Relaxed structures: Fe5Ge

In Fe5Ge, every Ge atom was replaced by Si or Sn. Each began in the structure of Fe5Ge, and the atoms and the lattice relaxed within its symmetry.

Fe5Ge (Cmmm), spin-polarized, relaxed in HSE06:
{"group": "Cmmm", "cell": {"a": 3.999, "b": 12.037, "c": 3.188}, "sites": [["Fe", "2a", 0, 0, 0], ["Fe", "4i", 0, 0.3291, 0], ["Fe", "4j", 0, 0.1618, 0.5], ["Ge", "2c", 0, 0.5, 0.5]]}

Fe5Si (Cmmm), spin-polarized, relaxed in r2SCAN:
{"group": "Cmmm", "cell": {"a": 3.902, "b": 11.657, "c": 3.054}, "sites": [["Fe", "2a", 0, 0, 0], ["Fe", "4i", 0, 0.334, 0], ["Fe", "4j", 0, 0.1636, 0.5], ["Si", "2c", 0, 0.5, 0.5]]}

Fe5Si (Cmmm), spin-polarized, relaxed in PBEsol (doubtful: it relaxed to a cell whose proportions differ from the given one's by over 8%):
{"group": "Cmmm", "cell": {"a": 3.875, "b": 11.685, "c": 2.805}, "sites": [["Fe", "2a", 0, 0, 0], ["Fe", "4i", 0, 0.3339, 0], ["Fe", "4j", 0, 0.1661, 0.5], ["Si", "2c", 0, 0.5, 0.5]]}

Fe5Si (Cmmm), spin-polarized, relaxed in HSE06:
{"group": "Cmmm", "cell": {"a": 3.936, "b": 11.841, "c": 3.176}, "sites": [["Fe", "2a", 0, 0, 0], ["Fe", "4i", 0, 0.3321, 0], ["Fe", "4j", 0, 0.1609, 0.5], ["Si", "2c", 0, 0.5, 0.5]]}

Fe5Sn (Cmmm), spin-polarized, relaxed in HSE06:
{"group": "Cmmm", "cell": {"a": 4.169, "b": 12.429, "c": 3.241}, "sites": [["Fe", "2a", 0, 0, 0], ["Fe", "4i", 0, 0.3218, 0], ["Fe", "4j", 0, 0.1624, 0.5], ["Sn", "2c", 0, 0.5, 0.5]]}

Fe5Sn (Cmmm), held on the lattice of Fe5Ge, spin-polarized, relaxed in HSE06:
{"group": "Cmmm", "cell": {"a": 3.999, "b": 12.038, "c": 3.188}, "sites": [["Fe", "2a", 0, 0, 0], ["Fe", "4i", 0, 0.3228, 0], ["Fe", "4j", 0, 0.163, 0.5], ["Sn", "2c", 0, 0.5, 0.5]]}
